LuZnAl (Imma)

LuZnAl was modelled from LaZnAl (Imma) by replacing La by Lu.

We optimised the atoms and lattice with plane-wave r2SCAN in our DFT code, keeping the symmetry. For comparison we relaxed it with PBEsol (our DFT code).

Computing times, on virtual CPUs of a shared AMD EPYC server
Method | k-points | One run
r2SCAN (our DFT code) | 9×9×9 | 62 s on 1 CPU
PBEsol (our DFT code) | 9×9×9 | 27 s on 1 CPU
SCAN+rVV10 (VASP) | 9×9×9 | not given
r2SCAN+SOC (our DFT code) | 9×9×9 | 69 s on 2 CPUs
HSE06 (our DFT code) | 7×7×7 | 66 s on 4 CPUs
One run is the wall time to compute the 6-atom cell from scratch, at fixed geometry with those k-points, plus any analysis of its bands, orbitals and charges, which differs between methods.

The plasma energy is the unscreened one, from the bands' slopes on the Fermi surface, which was sampled on a fine grid of its own, and not on the k-mesh. It is not the plasmon's energy, which is shifted by transitions between bands. Among metals that have been measured, Drude fits to optical data mostly come within 10% of such values for simple and noble metals. They are up to about 40% lower for transition metals and their compounds, and lower still for strongly correlated ones. The mean over directions is a root mean square. The resistivity is only the part that phonons cause in a perfect, ordered crystal, by the Boltzmann equation with harmonic phonons and no thermal expansion. In tests, half of 74 compounds measured 1.1 to 2 times r2SCAN's value, or 1.2 to 2.1 times PBEsol's, in part from their defects. A quarter measured more, carbides often several times as much, and a few about a third less than was computed. The mean over directions is the inverse of the mean conductivity, and is near a polycrystal's value.

data_LuZnAl
_symmetry_space_group_name_H-M 'Imma'
_symmetry_Int_Tables_number 74
_cell_length_a 5.335
_cell_length_b 5.445
_cell_length_c 7.596
_cell_angle_alpha 90
_cell_angle_beta 90
_cell_angle_gamma 90
loop_
_atom_site_label
_atom_site_fract_x
_atom_site_fract_y
_atom_site_fract_z
Al1 0 0 0
Zn1 0.25 0.25 0.75
Lu1 0 0.25 0.3731

Formation energy (eV/atom): r2SCAN gives −0.467, PBEsol gives −0.422
Volume per atom (Å³): r2SCAN gives 18.39, PBEsol gives 18.07
Resistivity from phonons at 300 K (mean over directions), in μΩ cm: r2SCAN gives 17.3, PBEsol gives 19.4
Drude plasma energy (mean over directions), in eV: r2SCAN gives 5.21, PBEsol gives 5.07

It has no band gap in r2SCAN, and the states at the Fermi level are mainly Lu d. It has none in HSE06 either.

At 0 K, r2SCAN finds no imaginary vibration in a supercell of 48 atoms.